Relaxed structures: LiYS2

In LiYS2, every S atom was replaced by Se or Te. Each began in the structure of LiYS2, and the atoms and the lattice relaxed within its symmetry.

LiYS2 (P4/mmm), relaxed in HSE06 (VASP):
{"group": "P4/mmm", "cell": {"a": 3.901, "c": 5.281}, "sites": [["Li", "1a", 0, 0, 0], ["S", "1b", 0, 0, 0.5], ["S", "1c", 0.5, 0.5, 0], ["Y", "1d", 0.5, 0.5, 0.5]]}

LiYS2 (P4/mmm), relaxed in PBEsol (VASP):
{"group": "P4/mmm", "cell": {"a": 3.864, "c": 5.263}, "sites": [["Li", "1a", 0, 0, 0], ["S", "1b", 0, 0, 0.5], ["S", "1c", 0.5, 0.5, 0], ["Y", "1d", 0.5, 0.5, 0.5]]}

LiYS2 (P4/mmm), relaxed in vdW-DF3-opt1 (Quantum ESPRESSO):
{"group": "P4/mmm", "cell": {"a": 3.873, "c": 5.275}, "sites": [["Li", "1a", 0, 0, 0], ["S", "1b", 0, 0, 0.5], ["S", "1c", 0.5, 0.5, 0], ["Y", "1d", 0.5, 0.5, 0.5]]}

LiYSe2 (P4/mmm), relaxed in HSE06 (VASP):
{"group": "P4/mmm", "cell": {"a": 4.068, "c": 5.524}, "sites": [["Li", "1a", 0, 0, 0], ["Se", "1b", 0, 0, 0.5], ["Se", "1c", 0.5, 0.5, 0], ["Y", "1d", 0.5, 0.5, 0.5]]}

LiYSe2 (P4/mmm), relaxed in PBEsol (VASP):
{"group": "P4/mmm", "cell": {"a": 4.027, "c": 5.509}, "sites": [["Li", "1a", 0, 0, 0], ["Se", "1b", 0, 0, 0.5], ["Se", "1c", 0.5, 0.5, 0], ["Y", "1d", 0.5, 0.5, 0.5]]}

LiYSe2 (P4/mmm), relaxed in vdW-DF3-opt1 (Quantum ESPRESSO):
{"group": "P4/mmm", "cell": {"a": 4.036, "c": 5.519}, "sites": [["Li", "1a", 0, 0, 0], ["Se", "1b", 0, 0, 0.5], ["Se", "1c", 0.5, 0.5, 0], ["Y", "1d", 0.5, 0.5, 0.5]]}

LiYTe2 (P4/mmm), relaxed in HSE06 (VASP):
{"group": "P4/mmm", "cell": {"a": 4.365, "c": 5.968}, "sites": [["Li", "1a", 0, 0, 0], ["Te", "1b", 0, 0, 0.5], ["Te", "1c", 0.5, 0.5, 0], ["Y", "1d", 0.5, 0.5, 0.5]]}

LiYTe2 (P4/mmm), relaxed in PBEsol (VASP):
{"group": "P4/mmm", "cell": {"a": 4.304, "c": 5.951}, "sites": [["Li", "1a", 0, 0, 0], ["Te", "1b", 0, 0, 0.5], ["Te", "1c", 0.5, 0.5, 0], ["Y", "1d", 0.5, 0.5, 0.5]]}

LiYTe2 (P4/mmm), relaxed in vdW-DF3-opt1 (Quantum ESPRESSO):
{"group": "P4/mmm", "cell": {"a": 4.32, "c": 5.973}, "sites": [["Li", "1a", 0, 0, 0], ["Te", "1b", 0, 0, 0.5], ["Te", "1c", 0.5, 0.5, 0], ["Y", "1d", 0.5, 0.5, 0.5]]}

LiYSe2 (P4/mmm), held on the lattice of LiYS2, relaxed in HSE06 (VASP):
{"group": "P4/mmm", "cell": {"a": 3.901, "c": 5.281}, "sites": [["Li", "1a", 0, 0, 0], ["Se", "1b", 0, 0, 0.5], ["Se", "1c", 0.5, 0.5, 0], ["Y", "1d", 0.5, 0.5, 0.5]]}

LiYSe2 (P4/mmm), held on the lattice of LiYS2, relaxed in PBEsol (VASP):
{"group": "P4/mmm", "cell": {"a": 3.864, "c": 5.264}, "sites": [["Li", "1a", 0, 0, 0], ["Se", "1b", 0, 0, 0.5], ["Se", "1c", 0.5, 0.5, 0], ["Y", "1d", 0.5, 0.5, 0.5]]}

LiYSe2 (P4/mmm), held on the lattice of LiYS2, relaxed in vdW-DF3-opt1 (Quantum ESPRESSO):
{"group": "P4/mmm", "cell": {"a": 3.873, "c": 5.275}, "sites": [["Li", "1a", 0, 0, 0], ["Se", "1b", 0, 0, 0.5], ["Se", "1c", 0.5, 0.5, 0], ["Y", "1d", 0.5, 0.5, 0.5]]}
